Relaxed structures: AlBN2

In AlBN2, every N atom was replaced by P, As or Sb. Each began in the structure of AlBN2, and the atoms and the lattice relaxed within its symmetry.

AlBAs2 (P3m1), relaxed in PBE (VASP):
{"group": "P3m1", "cell": {"a": 3.701, "c": 6.286}, "sites": [["Al", "1c", "2/3", "1/3", 0.0063], ["As", "1a", 0, 0, 0.8426], ["As", "1c", "2/3", "1/3", 0.4026], ["B", "1a", 0, 0, 0.5084]]}

AlBSb2 (P3m1), relaxed in PBE (VASP):
{"group": "P3m1", "cell": {"a": 4.031, "c": 6.855}, "sites": [["Al", "1c", "2/3", "1/3", 0.0082], ["B", "1a", 0, 0, 0.5059], ["Sb", "1a", 0, 0, 0.8437], ["Sb", "1c", "2/3", "1/3", 0.4023]]}
